Relaxed structures: SrNi2Ga2

Films of SrNi2Ga2 were cut with (001) or (010) faces. Each has the bulk's composition, and bare surfaces. Indices refer to the conventional cell of the ordered crystal (Fddd). The in-plane lattice was held at the bulk's, and all atoms relaxed.

SrNi2Ga2 (Fddd), relaxed in r2SCAN+rVV10:
{"group": "Fddd", "origin": 2, "cell": {"a": 5.707, "b": 10.347, "c": 12.433}, "sites": [["Ga", "16f", 0.125, 0.3103, 0.125], ["Ni", "16g", 0.125, 0.125, 0.0149], ["Sr", "8b", 0.125, 0.125, 0.625]]}

The (001) surface of SrNi2Ga2 (Fddd), 9.4 Å film, relaxed in r2SCAN:
15
Lattice="5.9451 -0.0633 0 -2.7503 5.0774 0 0 0 21.9732" pbc="T T F"
Ni -1.375 2.539 6.827
Sr 0 0 7.763
Ga 2.903 1.381 7.951
Ga 0.292 3.633 7.951
Ni -1.375 2.539 9.281
Ni 1.597 2.507 9.543
Sr 2.973 -0.032 10.987
Ga -0.053 1.613 10.987
Ga 3.248 3.401 10.987
Ni 1.597 2.507 12.431
Ni 0 0 12.692
Ga 1.827 0.798 14.022
Ga 1.368 4.216 14.022
Sr -1.375 2.539 14.21
Ni 0 0 15.146

The (001) surface of SrNi2Ga2 (Fddd), 9.4 Å film, relaxed in PBEsol:
15
Lattice="5.8799 0 0 -2.6677 4.9249 0 0 0 21.9732" pbc="T T F"
Ni -1.334 2.462 6.8
Sr 0 0 7.765
Ga 2.858 1.387 7.919
Ga 0.354 3.537 7.919
Ni -1.334 2.462 9.24
Ni 1.606 2.462 9.588
Sr 2.94 0 10.987
Ga -0.069 1.555 10.987
Ga 3.281 3.37 10.987
Ni 1.606 2.462 12.385
Ni 0 0 12.733
Ga 1.823 0.826 14.054
Ga 1.39 4.098 14.054
Sr -1.334 2.462 14.208
Ni 0 0 15.173

The (001) surface of SrNi2Ga2 (Fddd), 9.4 Å film, relaxed in r2SCAN+rVV10:
15
Lattice="5.909 -0.0462 0 -2.7196 5.0207 0 0 0 21.9732" pbc="T T F"
Ni -1.36 2.51 6.815
Sr 0 0 7.757
Ga 2.885 1.376 7.945
Ga 0.305 3.599 7.945
Ni -1.36 2.51 9.272
Ni 1.595 2.487 9.555
Sr 2.955 -0.023 10.987
Ga -0.058 1.592 10.987
Ga 3.248 3.383 10.987
Ni 1.595 2.487 12.418
Ni 0 0 12.702
Ga 1.821 0.8 14.028
Ga 1.369 4.175 14.028
Sr -1.36 2.51 14.216
Ni 0 0 15.158

The (010) surface of SrNi2Ga2 (Fddd), 7.8 Å film, relaxed in r2SCAN:
15
Lattice="5.7744 0 0 -2.8872 6.2109 0 0 0 19.4737" pbc="T T F"
Ga 0 0 6.609
Sr 1.444 3.105 6.97
Ni 4.37 1.722 7.348
Ni -1.483 4.489 7.348
Ga 2.887 0 7.745
Ga -1.444 3.105 9.21
Sr 0 0 9.737
Ni 2.887 1.337 9.737
Ni 0 4.874 9.737
Ga 1.444 3.105 10.264
Ga 2.887 0 11.729
Ni 1.404 1.722 12.125
Ni 1.483 4.489 12.125
Sr -1.444 3.105 12.503
Ga 0 0 12.865

The (010) surface of SrNi2Ga2 (Fddd), 7.8 Å film, relaxed in PBEsol:
15
Lattice="5.601 0 0 -2.8005 6.2607 0 0 0 19.4737" pbc="T T F"
Ga 0 0 6.641
Sr 1.4 3.13 6.981
Ni 4.242 1.773 7.375
Ni -1.441 4.487 7.375
Ga 2.8 0 7.721
Ga -1.4 3.13 9.259
Sr 0 0 9.737
Ni 2.8 1.312 9.737
Ni 0 4.949 9.737
Ga 1.4 3.13 10.215
Ga 2.8 0 11.753
Ni 1.359 1.773 12.098
Ni 1.441 4.487 12.098
Sr -1.4 3.13 12.493
Ga 0 0 12.833

The (010) surface of SrNi2Ga2 (Fddd), 7.8 Å film, relaxed in r2SCAN+rVV10:
15
Lattice="5.71 0 0 -2.855 6.2134 0 0 0 19.4737" pbc="T T F"
Ga 0 0 6.621
Sr 1.427 3.107 6.96
Ni 4.322 1.735 7.363
Ni -1.467 4.478 7.363
Ga 2.855 0 7.741
Ga -1.427 3.107 9.231
Sr 0 0 9.737
Ni 2.855 1.326 9.737
Ni 0 4.887 9.737
Ga 1.427 3.107 10.242
Ga 2.855 0 11.733
Ni 1.388 1.735 12.11
Ni 1.467 4.478 12.11
Sr -1.427 3.107 12.514
Ga 0 0 12.853
